Tetragonal Sr2Li2SiGe from first principles

Sr2Li2SiGe was built from Sr2Mg2SiGe (P4mm) by replacing Mg by Li.

Structure relaxed by r2SCAN in a DFT program. Relaxed separately: the hybrid HSE06, PBEsol and the machine-learned potential MACE-MPA-0.

Computing times, on virtual CPUs of a shared AMD EPYC server
Method | k-points | One run
r2SCAN | 9×9×6 | 40 s on 1 CPU
PBEsol | 9×9×6 | 34 s on 1 CPU
r2SCAN (second run) | 9×9×6 | 29 s on 1 CPU
HSE06 | 7×7×5 | 39 s on 4 CPUs
MACE-MPA-0 | n/a | under 1 s on 1 CPU
One run is the wall time to compute the 6-atom cell from scratch, at fixed geometry with those k-points, plus any analysis of its bands, orbitals and charges, which differs between methods.

HSE06 tends to make a metal's bands too wide and its moments too large, so a GGA is often nearer to measurement. The density of states is a broadened average over interpolated bands, and can be 20% or more from the value at the Fermi level itself.

The crystal is tetragonal (P4mm). Its primitive cell in POSCAR format:
Sr2Li2SiGe
1.0
3.246 0 3.246
3.246 0 -3.246
0 6.9756 0
Li Si Ge Sr
2 1 1 2
Direct
0.5 0 0.6614
0 0.5 0.6614
0.5 0.5 0.8598
0 0 0.4588
0 0 0.9821
0.5 0.5 0.3373

Formation energy (eV/atom): r2SCAN gives −0.412, HSE06 gives −0.332, PBEsol gives −0.373, MACE-MPA-0 gives −0.343
Volume per atom (Å³): r2SCAN gives 24.50, HSE06 gives 24.54, PBEsol gives 23.67, MACE-MPA-0 gives 24.72
Bulk modulus (GPa): HSE06 gives 35, PBEsol gives 36, MACE-MPA-0 gives 26
Density of states at E_F (states/eV per atom): r2SCAN gives 0.61, HSE06 gives 0.57, PBEsol gives 0.62
Shear modulus (GPa): PBEsol gives 23, MACE-MPA-0 gives 15
Debye temperature from elasticity (K): PBEsol gives 299, MACE-MPA-0 gives 247
Highest phonon at Γ (cm⁻¹): r2SCAN gives 361, HSE06 gives 366, PBEsol gives 372, MACE-MPA-0 gives 344

It has no band gap in r2SCAN, and the states at the Fermi level are mainly Ge p and Si p. It has none in HSE06 either.

At 0 K, r2SCAN finds no imaginary vibration at the zone centre.